Crystal record: Ti2IrPdCu2Al2 (P-4m2)

This crystal was built from Ti2IrRhCu2Al2 (P-4m2) by replacing Rh by Pd.

How was it computed?
Our DFT code relaxed the cell in r2SCAN, with our DFT code's soft PAW datasets, plane waves to 500 eV, Gaussian smearing of 0.1 eV. A copy was also relaxed with the hybrid HSE06 (our DFT code).

Computing times, on virtual CPUs of a shared AMD EPYC server
Method | k-points | One run
r2SCAN (our DFT code) | 9×9×7 | 53 s on 1 CPU
rSCAN (GPAW) | 9×9×7 | not given
HSE06 (our DFT code) | 7×7×6 | 88 s on 6 CPUs
HSE12s (our DFT code) | 7×7×6 | 60 s on 6 CPUs
One run is the wall time to compute the 8-atom cell from scratch, at fixed geometry with those k-points, plus any analysis of its bands, orbitals and charges, which differs between methods.

The resistivity is only the part that phonons cause in a perfect, ordered crystal, by the Boltzmann equation with harmonic phonons and no thermal expansion. In tests, half of 74 compounds measured 1.1 to 2 times r2SCAN's value, or 1.2 to 2.1 times PBEsol's, in part from their defects. A quarter measured more, carbides often several times as much, and a few about a third less than was computed. Spin-orbit coupling is left out, and can matter with Ir: in tests with Ta, W, Re, Ir and Pt, leaving it out put the resistivity 4 to 36% low. With a mean free path under about 3 nm a real metal's resistivity begins to saturate. That is left out, and may be why PBEsol puts titanium's and vanadium's about 25% high. Vanadium's is 60% high in r2SCAN, which makes its coupling too strong. The mean over directions is the inverse of the mean conductivity, and is near a polycrystal's value. HSE06 tends to make a metal's bands too wide and its moments too large, so a GGA is often nearer to measurement.

Where are the atoms?
The crystal is tetragonal, P-4m2 (No. 115), with a = 4.296 Å, c = 6.100 Å. Its sites are Al 2g (1/2, 0, 0.250); Ti 2g (0, 1/2, 0.257); Cu 1b (1/2, 1/2, 0), 1d (0, 0, 1/2); Pd 1a (0, 0, 0); Ir 1c (1/2, 1/2, 1/2).

What does the calculation predict?
Method | Formation energy (eV/atom) | Volume per atom (Å³) | Resistivity from phonons at 300 K (mean over directions), in μΩ cm
r2SCAN | −0.651 | 14.07 | 58.5
HSE06 | −0.701 | 14.10 | n/a

It has no band gap in r2SCAN. It has none in HSE06 or HSE12s either.

What is known of its stability?
At 0 K, r2SCAN finds no imaginary vibration in a supercell of 144 atoms.